Rh2Ir4In7Sn (Pm)

Rh2Ir4In7Sn was derived from RhPt2Sn4 (R-3m) by replacing 87.5% of the Sn by In in an ordered pattern, then replacing Pt by Ir.

r2SCAN: meta-GGA DFT (our DFT code), gave the structure
HSE06: hybrid DFT (our DFT code), relaxed for itself
PBEsol: plane-wave DFT (our DFT code), relaxed for itself
PET-OMat-S: machine-learned potential, relaxed for itself

Computing times, on virtual CPUs of a shared AMD EPYC server
Method | k-points | One run
r2SCAN (our DFT code) | 8×5×4 | 2.7 min on 2 CPUs
r2SCAN (VASP) | 8×5×4 | not given
PBEsol (our DFT code) | 8×5×4 | 3.2 min on 1 CPU
r2SCAN (our DFT code, second run) | 8×5×4 | 2.1 min on 2 CPUs
HSE06 (our DFT code) | 8×5×4 | 2.3 min on 12 CPUs
PET-OMat-S | n/a | under 1 s on 1 CPU
One run is the wall time to compute the 14-atom cell from scratch, at fixed geometry with those k-points, plus any analysis of its bands, orbitals and charges, which differs between methods.

HSE06 tends to make a metal's bands too wide and its moments too large, so a GGA is often nearer to measurement. The density of states is a broadened average over interpolated bands, and can be 20% or more from the value at the Fermi level itself.

The crystal is monoclinic (Pm). Its primitive cell in fractional coordinates:
a, b, c = 4.31, 7.512, 9.226 Å; α, β, γ = 105.84°, 90°, 90°
Rh 0 0.9986 0.0008
Rh 0.5 0.5006 0.9981
In 0 0.7992 0.3934
In 0 0.199 0.6083
In 0.5 0.7042 0.6051
In 0.5 0.1212 0.859
In 0 0.6195 0.8572
In 0.5 0.8775 0.1414
In 0 0.3798 0.1368
Sn 0.5 0.2994 0.3968
Ir 0 0.9026 0.7094
Ir 0.5 0.4028 0.7044
Ir 0 0.1049 0.2959
Ir 0.5 0.5909 0.2933

Method | Formation energy (eV/atom) | Volume per atom (Å³) | Bulk modulus (GPa) | Density of states within 0.4 eV of E_F (states/eV per atom)
r2SCAN | −0.163 | 20.53 | n/a | 0.57
HSE06 | −0.180 | 20.43 | n/a | 0.42
PBEsol | −0.049 | 20.24 | n/a | 0.61
PET-OMat-S | −0.098 | 21.14 | 113 | n/a

It has no band gap in r2SCAN. It has none in HSE06 either.

At 0 K, PET-OMat-S finds no imaginary vibration in a supercell of 28 atoms.